Relaxed structures: FePdAgIn

In FePdAgIn at 4 GPa, every Fe atom was replaced by Ti, Co or Re. Each began in the structure of FePdAgIn, and the atoms and the lattice relaxed at 4 GPa within its symmetry.

TiPdAgIn (F-43m), at 4 GPa, relaxed in PBEsol:
{"group": "F-43m", "cell": {"a": 6.387}, "sites": [["Ag", "4d", 0.25, 0.25, 0.75], ["In", "4a", 0, 0, 0], ["Pd", "4c", 0.25, 0.25, 0.25], ["Ti", "4b", 0, 0, 0.5]]}

CoPdAgIn (F-43m), at 4 GPa, spin-polarized, relaxed in PBEsol:
{"group": "F-43m", "cell": {"a": 6.223}, "sites": [["Ag", "4d", 0.25, 0.25, 0.75], ["Co", "4b", 0, 0, 0.5], ["In", "4a", 0, 0, 0], ["Pd", "4c", 0.25, 0.25, 0.25]]}

RePdAgIn (F-43m), at 4 GPa, spin-polarized, relaxed in PBEsol:
{"group": "F-43m", "cell": {"a": 6.372}, "sites": [["Ag", "4d", 0.25, 0.25, 0.75], ["In", "4a", 0, 0, 0], ["Pd", "4c", 0.25, 0.25, 0.25], ["Re", "4b", 0, 0, 0.5]]}
